Relaxed structures: Mg2PbSnSe4

One point defect at a time was put into Mg2PbSnSe4: Sn-on-Mg antisite (site 1 of 2); Se vacancy (site 1 of 4). The perfect cell has 32 atoms. Its lattice was held, and the atoms relaxed.

Mg2PbSnSe4 (Pmm2), relaxed in SOGGA11 (VASP):
{"group": "Pmm2", "cell": {"a": 4.036, "b": 5.844, "c": 8.174}, "sites": [["Mg", "1a", 0, 0, 0.007], ["Mg", "1d", 0.5, 0.5, 0.2429], ["Pb", "1d", 0.5, 0.5, 0.7505], ["Se", "1b", 0, 0.5, 0.0225], ["Se", "1b", 0, 0.5, 0.4691], ["Se", "1c", 0.5, 0, 0.236], ["Se", "1c", 0.5, 0, 0.7761], ["Sn", "1a", 0, 0, 0.4959]]}

A neutral Sn-on-Mg antisite (site 1 of 2) in Mg2PbSnSe4 (Pmm2), 32-atom cell, relaxed in HSE06 (our DFT code):
{"group": "Fmm2", "cell": {"a": 11.804, "b": 16.142, "c": 16.598}, "sites": [["Mg", "4a", 0, 0, 0.4984], ["Mg", "8c", 0, 0.2485, 0.498], ["Mg", "16e", 0.2488, 0.1258, 0.3775], ["Pb", "16e", 0.2487, 0.1254, 0.6232], ["Se", "8b", 0.25, 0.25, 0.2657], ["Se", "8b", 0.25, 0.25, 0.4879], ["Se", "8c", 0, 0.1247, 0.6086], ["Se", "8c", 0, 0.1251, 0.3814], ["Se", "8c", 0, 0.1305, 0.8786], ["Se", "8c", 0, 0.1331, 0.1142], ["Se", "8d", 0.2396, 0, 0.4867], ["Se", "8d", 0.2497, 0, 0.7666], ["Sn", "4a", 0, 0, 0.2587], ["Sn", "4a", 0, 0, 0.757], ["Sn", "4a", 0, 0, 0], ["Sn", "8c", 0, 0.2495, 0.2538]]}

A neutral Sn-on-Mg antisite (site 1 of 2) in Mg2PbSnSe4 (Pmm2), 32-atom cell, relaxed in PBEsol (our DFT code):
{"group": "Fmm2", "cell": {"a": 11.702, "b": 16.091, "c": 16.414}, "sites": [["Mg", "4a", 0, 0, 0.497], ["Mg", "8c", 0, 0.2485, 0.4972], ["Mg", "16e", 0.2487, 0.1258, 0.3776], ["Pb", "16e", 0.2493, 0.1253, 0.6241], ["Se", "8b", 0.25, 0.25, 0.265], ["Se", "8b", 0.25, 0.25, 0.4887], ["Se", "8c", 0, 0.1244, 0.6109], ["Se", "8c", 0, 0.1252, 0.3815], ["Se", "8c", 0, 0.1298, 0.8794], ["Se", "8c", 0, 0.1329, 0.1164], ["Se", "8d", 0.2401, 0, 0.4873], ["Se", "8d", 0.2498, 0, 0.7655], ["Sn", "4a", 0, 0, 0.255], ["Sn", "4a", 0, 0, 0.7539], ["Sn", "4a", 0, 0, 0.9989], ["Sn", "8c", 0, 0.2499, 0.7524]]}

A neutral Sn-on-Mg antisite (site 1 of 2) in Mg2PbSnSe4 (Pmm2), 32-atom cell, relaxed in r2SCAN (our DFT code):
{"group": "Fmm2", "cell": {"a": 11.813, "b": 16.139, "c": 16.648}, "sites": [["Mg", "4a", 0, 0, 0.4982], ["Mg", "8c", 0, 0.2484, 0.4977], ["Mg", "16e", 0.249, 0.1259, 0.3777], ["Pb", "16e", 0.2487, 0.1253, 0.6236], ["Se", "8b", 0.25, 0.25, 0.2659], ["Se", "8b", 0.25, 0.25, 0.488], ["Se", "8c", 0, 0.1246, 0.6079], ["Se", "8c", 0, 0.1251, 0.381], ["Se", "8c", 0, 0.1303, 0.8786], ["Se", "8c", 0, 0.1335, 0.1138], ["Se", "8d", 0.2396, 0, 0.4868], ["Se", "8d", 0.2497, 0, 0.767], ["Sn", "4a", 0, 0, 0.0002], ["Sn", "4a", 0, 0, 0.2586], ["Sn", "4a", 0, 0, 0.7572], ["Sn", "8c", 0, 0.2495, 0.2535]]}

A neutral Sn-on-Mg antisite (site 1 of 2) in Mg2PbSnSe4 (Pmm2), 32-atom cell, relaxed in SOGGA11 (VASP):
{"group": "Fmm2", "cell": {"a": 11.689, "b": 16.145, "c": 16.347}, "sites": [["Mg", "4a", 0, 0, 0.4963], ["Mg", "8c", 0, 0.2486, 0.4965], ["Mg", "16e", 0.2487, 0.1258, 0.3776], ["Pb", "16e", 0.2495, 0.1252, 0.6247], ["Se", "8b", 0.25, 0.25, 0.2646], ["Se", "8b", 0.25, 0.25, 0.4886], ["Se", "8c", 0, 0.1245, 0.6129], ["Se", "8c", 0, 0.1252, 0.3813], ["Se", "8c", 0, 0.1291, 0.8793], ["Se", "8c", 0, 0.1321, 0.1181], ["Se", "8d", 0.2413, 0, 0.4873], ["Se", "8d", 0.2498, 0, 0.7651], ["Sn", "4a", 0, 0, 0.2527], ["Sn", "4a", 0, 0, 0.7519], ["Sn", "4a", 0, 0, 0.9986], ["Sn", "8c", 0, 0.2495, 0.7519]]}

A neutral Se vacancy (site 1 of 4) in Mg2PbSnSe4 (Pmm2), 32-atom cell, relaxed in HSE06 (our DFT code):
{"group": "Fmm2", "cell": {"a": 11.804, "b": 16.142, "c": 16.598}, "sites": [["Mg", "8b", 0.25, 0.25, 0.25], ["Mg", "8c", 0, 0.1256, 0.1262], ["Mg", "8c", 0, 0.1353, 0.621], ["Mg", "8d", 0.2285, 0, 0.2517], ["Pb", "8c", 0, 0.104, 0.8559], ["Pb", "8c", 0, 0.1305, 0.3756], ["Se", "4a", 0, 0, 0.0154], ["Se", "4a", 0, 0, 0.2367], ["Se", "4a", 0, 0, 0.5287], ["Se", "8c", 0, 0.2466, 0.0133], ["Se", "8c", 0, 0.249, 0.2383], ["Se", "16e", 0.2435, 0.1229, 0.6369], ["Se", "16e", 0.2496, 0.1261, 0.3608], ["Sn", "8b", 0.25, 0.25, 0.0015], ["Sn", "8d", 0.2492, 0, 0.5112]]}

A neutral Se vacancy (site 1 of 4) in Mg2PbSnSe4 (Pmm2), 32-atom cell, relaxed in PBEsol (our DFT code):
{"group": "Fmm2", "cell": {"a": 11.702, "b": 16.091, "c": 16.414}, "sites": [["Mg", "8b", 0.25, 0.25, 0.2494], ["Mg", "8c", 0, 0.1251, 0.1262], ["Mg", "8c", 0, 0.1349, 0.6215], ["Mg", "8d", 0.2317, 0, 0.2513], ["Pb", "8c", 0, 0.1048, 0.8547], ["Pb", "8c", 0, 0.1286, 0.3776], ["Se", "4a", 0, 0, 0.0131], ["Se", "4a", 0, 0, 0.2375], ["Se", "4a", 0, 0, 0.5251], ["Se", "8c", 0, 0.2452, 0.0116], ["Se", "8c", 0, 0.2487, 0.2396], ["Se", "16e", 0.2433, 0.1232, 0.637], ["Se", "16e", 0.2497, 0.1256, 0.8636], ["Sn", "8b", 0.25, 0.25, 0.0025], ["Sn", "8d", 0.25, 0, 0.0069]]}

A neutral Se vacancy (site 1 of 4) in Mg2PbSnSe4 (Pmm2), 32-atom cell, relaxed in r2SCAN (our DFT code):
{"group": "Fmm2", "cell": {"a": 11.813, "b": 16.139, "c": 16.648}, "sites": [["Mg", "8b", 0.25, 0.25, 0.2497], ["Mg", "8c", 0, 0.1256, 0.1264], ["Mg", "8c", 0, 0.1357, 0.6213], ["Mg", "8d", 0.2276, 0, 0.2516], ["Pb", "8c", 0, 0.1037, 0.856], ["Pb", "8c", 0, 0.1305, 0.3763], ["Se", "4a", 0, 0, 0.0161], ["Se", "4a", 0, 0, 0.2369], ["Se", "4a", 0, 0, 0.5298], ["Se", "8c", 0, 0.2465, 0.0137], ["Se", "8c", 0, 0.2491, 0.2384], ["Se", "16e", 0.2438, 0.1229, 0.6367], ["Se", "16e", 0.2496, 0.1262, 0.36], ["Sn", "8b", 0.25, 0.25, 0.0004], ["Sn", "8d", 0.2492, 0, 0.5118]]}

A neutral Se vacancy (site 1 of 4) in Mg2PbSnSe4 (Pmm2), 32-atom cell, relaxed in SOGGA11 (VASP):
{"group": "Fmm2", "cell": {"a": 11.689, "b": 16.145, "c": 16.347}, "sites": [["Mg", "8b", 0.25, 0.25, 0.2489], ["Mg", "8c", 0, 0.1247, 0.1262], ["Mg", "8c", 0, 0.1347, 0.6217], ["Mg", "8d", 0.2345, 0, 0.2512], ["Pb", "8c", 0, 0.1083, 0.8574], ["Pb", "8c", 0, 0.1273, 0.3781], ["Se", "4a", 0, 0, 0.0124], ["Se", "4a", 0, 0, 0.2382], ["Se", "4a", 0, 0, 0.5231], ["Se", "8c", 0, 0.243, 0.0094], ["Se", "8c", 0, 0.2488, 0.2392], ["Se", "16e", 0.2444, 0.1235, 0.6363], ["Se", "16e", 0.2495, 0.1256, 0.8657], ["Sn", "8b", 0.25, 0.25, 0.0031], ["Sn", "8d", 0.2494, 0, 0.0045]]}
